Crystal record: TaVS5 (P-1)

TaVS5 was built from Ta2O5 (C2/c) by replacing 50% of the Ta by V in an ordered pattern, then replacing O by S.

Method
PBEsol: plane-wave DFT (our DFT code), gave the structure
PET-MAD-S 1.6: machine-learned potential, relaxed for itself
r2SCAN: meta-GGA DFT (our DFT code), relaxed for itself

Computing times, on virtual CPUs of a shared AMD EPYC server
Method | k-points | One run
PBEsol (our DFT code) | 6×6×5 | 1.8 min on 1 CPU
r2SCAN (our DFT code) | 6×6×5 | 88 s on 1 CPU
TASK (VASP) | 6×6×5 | not given
HSE06 (VASP) | 3×3×3 | not given
PET-MAD-S 1.6 | n/a | under 1 s on 1 CPU
PBEsol+DMFT (w2dynamics) | 6×6×6 | not given
One run is the wall time to compute the 14-atom cell from scratch, at fixed geometry with those k-points, plus any analysis of its bands, orbitals and charges, which differs between methods. DMFT's k-points and times are for primitive cells, which can have fewer atoms, and one run covers its bands and all the iterations of its loop.

An atom moved by 0.9 Å as the cell relaxed, so its bonds may not be those that it was built with. The formation energy's elemental references include the S8 molecule. The density of states is a broadened average over interpolated bands, and can be 20% or more from the value at the Fermi level itself.

Properties
Property | Method and value
Formation energy (eV/atom) | PBEsol gives −0.755, r2SCAN gives −0.830
Volume per atom (Å³) | PBEsol gives 18.28, PET-MAD-S 1.6 gives 19.05, r2SCAN gives 19.67
Bulk modulus (GPa) | PET-MAD-S 1.6 gives 60, r2SCAN gives 44
Density of states within 0.4 eV of E_F (states/eV per atom) | PBEsol gives 0.51, r2SCAN gives 0.36

It has no band gap in PBEsol, and the states at the Fermi level are mainly V d, S p and Ta d. Dynamical mean-field theory (PBEsol+DMFT in w2dynamics; U = 4.9 eV and J = 0.64 eV on V d; a static U of 3 eV on S p) describes the paramagnet at 600 K. Such results depend on U and J, and some true Mott insulators stay metals. The paramagnet is a metal whose quasiparticles are damped, so its mass enhancement is rough. It has a mass enhancement of 1.6 and unscreened d moments of up to 0.8 μB.

Stability
At 0 K, PBEsol finds no imaginary vibration at the zone centre.

Structure
The crystal is triclinic (P-1). Its primitive cell in POSCAR format:
TaVS5
1.0
7.1017 -2.8809 -0.1799
7.0185 2.6615 -0.2147
-1.6859 -0.022 6.5902
S Ta V
10 2 2
Direct
0.9265 0.0548 0.7407
0.0735 0.9452 0.2593
0.5675 0.5918 0.5553
0.4325 0.4082 0.4447
0.4035 0.4416 0.9325
0.5965 0.5584 0.0675
0.247 0.1866 0.1071
0.753 0.8134 0.8929
0.794 0.7678 0.3981
0.206 0.2322 0.6019
0.9092 0.3839 0.8349
0.0908 0.6161 0.1651
0.5874 0.1108 0.6539
0.4126 0.8892 0.3461